Crystal record: H8PNF2 (F-43m)

This crystal was modelled from H4NF (P-43m) by replacing 50% of the N by P in an ordered pattern.

r2SCAN: meta-GGA DFT (our DFT code), gave the structure
G0W0@PBEsol: many-body GW (VASP), at the r2SCAN geometry

Computing times, on virtual CPUs of a shared AMD EPYC server
Method | k-points | One run
r2SCAN (our DFT code) | 8×8×8 | 17 s on 1 CPU
r2SCAN (our DFT code, second run) | 8×8×8 | 14 s on 1 CPU
TASK (VASP) | 8×8×8 | not given
HSE06 (VASP) | 4×4×4 | not given
r2SCANh (our DFT code) | 4×4×4 | 35 s on 1 CPU
G0W0@PBEsol (VASP) | 5×5×5 | not given
QSGW (VASP) | 3×3×3 | not given
RPA@r2SCAN (VASP) | n/a | not given
G0W0+BSE (VASP) | 7×7×7 | not given
One run is the wall time to compute the 12-atom cell from scratch, at fixed geometry with those k-points, plus any analysis of its bands, orbitals and charges, which differs between methods. The time of a method with +BSE in its name includes its semilocal bands and screening, but not the run whose gap it borrows. The RPA's time for a cell covers about twenty starts of its program, on the primitive cell and several k-meshes, which count as one run.

A machine-learned potential finds that this structure, once disturbed, distorts and gains at least 57 meV per atom. The G0W0@PBEsol k-mesh misses a band edge, which was reached by a step of 0.13 eV along the r2SCAN bands. The formation energy's elemental references include orthorhombic P.

The crystal is cubic (F-43m). Its primitive cell in extended XYZ format, in Å:
12
Lattice="-5.0542 0 0 2.5271 3.5738 2.5271 -2.5271 3.5738 -2.5271" pbc="T T T"
H -3.896 0.819 0
H -4.209 4.171 0
H -2.527 2.755 -1.369
H 0 2.976 0.845
H -1.158 0.819 0
H -0.845 4.171 0
H -2.527 2.755 1.369
H -5.054 2.976 -0.845
P 0 0 0
N 0 3.574 0
F -2.527 1.787 0
F -2.527 5.361 0

At 0 K, r2SCAN finds no imaginary vibration at the zone centre, though PBEsol in our DFT code finds it unstable against strain. The RPA's numerical error is about 5 meV per atom in a crystal with a clear gap and 15 in one without, or at times three times that, so it doesn't resolve smaller differences. In RPA@r2SCAN (VASP), at the r2SCAN geometry, this crystal's formation energy from the elements is −0.609 eV/atom.

Property | Method and value
Band gap (eV) | r2SCAN gives 6.44, G0W0@PBEsol gives 8.55
Formation energy (eV/atom) | r2SCAN gives −0.677
Volume per atom (Å³) | r2SCAN gives 7.61
Mean static permittivity | r2SCAN gives 27.4

In r2SCAN the gap is direct in this ordered cell; the valence edge is mainly F p. In VASP, PBEsol gives a mean static permittivity of 36.9 (while in our DFT code it gives 45.9). QSGW tends to overestimate gaps. The self-consistent QSGW in the program VASP gives a band gap of 10.44 eV. PBEsol in our DFT code disagrees on the mean static permittivity, giving 45.9. The machine-learned potential SevenNet-0+D3(BJ) disagrees on the volume per atom, giving 6.52 Å³. Excitons were added by the Bethe-Salpeter equation (G0W0+BSE, in VASP), on PBEsol bands moved rigidly to the gap of G0W0@PBEsol. A supercell's folded zone can make an indirect gap and its exciton count as direct. In tests, such excitons' binding energies lay up to 35% above those of published calculations. The ions are held still. In a polar crystal their screening weakens the real binding, at times severalfold if it is well under 1 eV. The equation's k-mesh and limited bands can put its refractive index 5% off, or 10% near the absorption edge. Too narrow a borrowed gap puts the excitons too low by as much, and an index too high. In G0W0+BSE, the lowest direct exciton's binding energy is 1.32 eV, the lowest bright exciton's energy is 7.23 eV and the mean refractive index at 589 nm is 1.70. The binding energy counts from the smallest direct gap, and that exciton is bright. The cohesive energies that follow leave out zero-point motion and spin-orbit coupling. Auxiliary-field quantum Monte Carlo (AFQMC, in our DFT code with VASP) gives a cohesive energy of 3.09 ± 0.05 eV/atom at the r2SCAN geometry, while PBEsol gives 3.24, r2SCAN gives 3.05, Hartree-Fock gives 2.00 and the RPA on Hartree-Fock's orbitals gives 2.82.